Relaxed structures: Cu2SbBr

In Cu2SbBr, every Br atom was replaced by Cl or I. Each began in the structure of Cu2SbBr, and the atoms and the lattice relaxed within its symmetry.

Cu2SbBr (P3m1), unstable to distortion according to a learned potential, relaxed in PBE+D3(BJ) (GPAW):
{"group": "P3m1", "cell": {"a": 4.015, "c": 20.126}, "sites": [["Br", "1a", 0, 0, 0.7203], ["Br", "1b", "1/3", "2/3", 0.0874], ["Br", "1c", "2/3", "1/3", 0.2455], ["Cu", "1a", 0, 0, 0.3234], ["Cu", "1a", 0, 0, 0.6014], ["Cu", "1a", 0, 0, 0.8502], ["Cu", "1c", "2/3", "1/3", 0.1194], ["Cu", "1c", "2/3", "1/3", 0.37], ["Cu", "1c", "2/3", "1/3", 0.8099], ["Sb", "1b", "1/3", "2/3", 0.4156], ["Sb", "1b", "1/3", "2/3", 0.5535], ["Sb", "1b", "1/3", "2/3", 0.9033]]}

Cu2SbI (P3m1), held on the lattice of Cu2SbBr, relaxed in PBE+D3(BJ) (GPAW):
{"group": "P3m1", "cell": {"a": 4.015, "c": 20.12}, "sites": [["Cu", "1a", 0, 0, 0.3302], ["Cu", "1a", 0, 0, 0.5966], ["Cu", "1a", 0, 0, 0.8581], ["Cu", "1c", "2/3", "1/3", 0.1182], ["Cu", "1c", "2/3", "1/3", 0.3761], ["Cu", "1c", "2/3", "1/3", 0.8068], ["I", "1a", 0, 0, 0.7234], ["I", "1b", "1/3", "2/3", 0.0679], ["I", "1c", "2/3", "1/3", 0.2446], ["Sb", "1b", "1/3", "2/3", 0.4189], ["Sb", "1b", "1/3", "2/3", 0.5557], ["Sb", "1b", "1/3", "2/3", 0.9034]]}
